Relaxed structures: GaAl3O6

In GaAl3O6, one Ga atom in 4 was replaced by Ge, Cd or Pb. All runs used one cell of 40 atoms, in which the atoms and the lattice relaxed.

Ge substituting for Ga in GaAl3O6 (R-3), 1 in 4, spin-polarized, relaxed in PBE (VASP):
{"group": "R-3", "cell": {"a": 9.907, "c": 13.733}, "sites": [["Al", "3b", 0, 0, 0.5], ["Al", "6c", 0, 0, 0.308], ["Al", "9d", 0, 0.5, 0.5], ["Al", "18f", 0.0025, 0.5014, 0.3078], ["Ga", "9e", 0, 0.5, 0], ["Ge", "3a", 0, 0, 0], ["O", "18f", 0.0003, 0.8501, 0.4089], ["O", "18f", 0.0012, 0.6507, 0.5917], ["O", "18f", 0.0146, 0.1885, 0.9226], ["O", "18f", 0.016, 0.8347, 0.7419]]}

Cd substituting for Ga in GaAl3O6 (R-3), 1 in 4, spin-polarized, relaxed in PBE (VASP):
{"group": "R-3", "cell": {"a": 9.962, "c": 13.776}, "sites": [["Al", "3b", 0, 0, 0.5], ["Al", "6c", 0, 0, 0.3085], ["Al", "9d", 0, 0.5, 0.5], ["Al", "18f", 0.0043, 0.5024, 0.3081], ["Cd", "3a", 0, 0, 0], ["Ga", "9e", 0, 0.5, 0], ["O", "18f", 0.0009, 0.8512, 0.4087], ["O", "18f", 0.0018, 0.6507, 0.592], ["O", "18f", 0.0145, 0.1983, 0.9208], ["O", "18f", 0.0151, 0.8358, 0.742]]}

Pb substituting for Ga in GaAl3O6 (R-3), 1 in 4, spin-polarized, relaxed in PBE (VASP):
{"group": "R-3", "cell": {"a": 10.023, "c": 13.82}, "sites": [["Al", "3b", 0, 0, 0.5], ["Al", "6c", 0, 0, 0.3089], ["Al", "9d", 0, 0.5, 0.5], ["Al", "18f", 0.0088, 0.5039, 0.3072], ["Ga", "9e", 0, 0.5, 0], ["O", "18f", 0.0032, 0.8532, 0.4092], ["O", "18f", 0.0035, 0.6501, 0.5935], ["O", "18f", 0.0105, 0.2002, 0.9172], ["O", "18f", 0.0156, 0.8369, 0.7406], ["Pb", "3a", 0, 0, 0]]}
